Relaxed structures: WMoSe3Te

In WMoSe3Te, every W atom was replaced by Ti or Pt. Each began in the structure of WMoSe3Te, and the atoms and the lattice relaxed within its symmetry.

PtMoSe3Te (P3m1), relaxed in PBE+D3(BJ) (VASP):
{"group": "P3m1", "cell": {"a": 3.457, "c": 12.262}, "sites": [["Mo", "1a", 0, 0, 0.7601], ["Pt", "1c", "2/3", "1/3", 0.2476], ["Se", "1a", 0, 0, 0.1181], ["Se", "1a", 0, 0, 0.3751], ["Se", "1c", "2/3", "1/3", 0.8901], ["Te", "1c", "2/3", "1/3", 0.609]]}
